Monoclinic ErSmTi2Fe22 from first principles

The starting structure is Materials Project mp-1219391.

VASP relaxed the atoms and the lattice in PBE, with PBE PAW potentials (Ti_pv, Fe_pv, Sm_3, Er_3), a 520 eV cutoff, Gaussian smearing of 0.1 eV and 6×6×2 k-points along the computed cell's own vectors. The spins are collinear and spin–orbit coupling is left out, so no moment has an orbital part. An atom's moment is the part within a sphere round it, so the atoms' moments needn't add up to the cell's. In a test, such moments on V to Ni lay typically 0.2 to 0.4 μB from measured ordered moments.

Computing times, on virtual CPUs of a shared server
Method | k-points | Work | Runs | Total CPU time
PBE (VASP) | 6×6×2 | 1 cell of 26 atoms, relaxed | 3 | 10 h
A total includes any relaxation, mostly from another method's geometry, and further runs for band edges, spin states, other properties or references, whose cells and meshes can differ.

The 4f electrons of Sm are frozen in the core, as in Sm³⁺, so no computed moment includes theirs. By Hund's rules the free ion has 0.71 μB, from spin and orbit together, and a crystal's field can lower that. The 4f electrons of Er are frozen in the core, as in Er³⁺, so no computed moment includes theirs. By Hund's rules the free ion has 9 μB, from spin and orbit together, and a crystal's field can lower that. The PBE formation energy is against the pure elements, each relaxed by the same method, and has no fitted corrections. In a test on known compounds, such values lay typically 0.05 eV per atom from measured enthalpies, and over 0.18 in one case of ten. It doesn't show whether the crystal is stable against other compounds.

The crystal is monoclinic (Cm). Its 26-atom cell in fractional coordinates:
a, b, c = 6.441, 6.441, 11.991 Å; α, β, γ = 90.4°, 90.4°, 42.87°
Ti 0.6836 0.6836 0.3132
Ti 0.1863 0.1863 0.817
Fe 0.6058 0.6058 0.1052
Fe 0.1123 0.1123 0.6121
Fe 0.8883 0.8883 0.3873
Fe 0.3943 0.3943 0.8943
Fe 0.1139 0.1139 0.3844
Fe 0.6147 0.6147 0.8869
Fe 0.3831 0.3831 0.1157
Fe 0.8834 0.8834 0.618
Fe 0.2468 0.7492 0.2486
Fe 0.7499 0.2501 0.7522
Fe 0.7492 0.2468 0.2486
Fe 0.2501 0.7499 0.7522
Fe 0.0001 0.499 0.5007
Fe 0.5006 0.999 0.0013
Fe 0.499 0.0001 0.5007
Fe 0.999 0.5006 0.0013
Fe 0.3202 0.3202 0.3203
Fe 0.8233 0.8233 0.824
Fe 0.1762 0.1762 0.1766
Fe 0.6795 0.6795 0.6798
Fe 0.8221 0.8221 0.1757
Fe 0.324 0.324 0.6783
Sm 0.4974 0.4974 0.5026
Er 0.9969 0.9969 0.003

Spin moments in μB, without the 4f electrons of Sm and Er, in the same order of atoms:
PBE: −0.84 −0.82 2.27 2.25 2.24 2.27 2.04 1.98 2.18 2.25 1.78 1.78 1.78 1.78 1.78 1.79 1.78 1.79 2.48 2.48 2.47 2.48 2.15 2.17 −0.28 −0.47

Net spin moment of the 26-atom cell, without the 4f electrons of Sm and Er: PBE gives 42.22 μB
Formation energy: PBE gives −0.070 eV/atom
Volume: PBE gives 13.02 Å³ per atom

In PBE the state given has antiparallel spins that don't cancel, and no gap or one of under 0.1 eV. Its spins started with sizes of 3 μB on Fe. The crystal was relaxed from a start with parallel spins. No other order was tried, so the true one is left open. The relaxation kept the symmetry of the atoms and their starting spins. Any distortions of under 0.02 Å were then averaged out.